SrCoOS (Pmmm)

This crystal was derived from SrFeOS (Pmmm; itself made from SrFeO2 by substitution) by replacing Fe by Co.

Method
We optimised the atoms and lattice with plane-wave PBE in VASP, keeping the symmetry.

Computing times, on virtual CPUs of a shared server
Method | k-points | One run
PBE (VASP) | 9×9×8 | 3.4 min on 1 CPU
One run is the wall time to compute the 4-atom cell from scratch, at fixed geometry with those k-points, plus any analysis of its bands, orbitals and charges, which differs between methods.

A machine-learned potential finds that this structure, once disturbed, distorts and gains at least 165 meV per atom. The density of states is a broadened average over interpolated bands, and can be 20% or more from the value at the Fermi level itself. The formation energy's elemental references include the S8 molecule. The Fermi velocity is from interpolated bands, which at times puts it 10 to 20% too low. Bulk SrCoOS was computed with parallel spins. At its relaxed geometry under PBE, the lower of two antiparallel starts ends about 85 meV per magnetic atom higher, and no other order was tried.

Properties
Property | PBE
Formation energy (eV/atom) | −1.186
Spin moment per atom (μB) | 0.54
Volume per atom (Å³) | 18.43
Density of states at E_F (states/eV per atom) | 0.68
Mean Fermi velocity (10⁵ m/s) | 3.3

It has no band gap in PBE, and the states at the Fermi level are mainly Co d. Local-orbital PBE in the program CP2K has no result, as it didn't converge within the allowed steps. The machine-learned potential PET-OMat-S has no result, as it relaxes the crystal to another structure.

Structure
The crystal is orthorhombic (Pmmm). Its primitive cell in extended XYZ format, in Å:
4
Lattice="4.1721 0 0 0 3.8788 0 0 0 4.556" pbc="T T T"
O 0 1.939 0
S 0 0 2.278
Co 0 0 0
Sr 2.086 1.939 2.278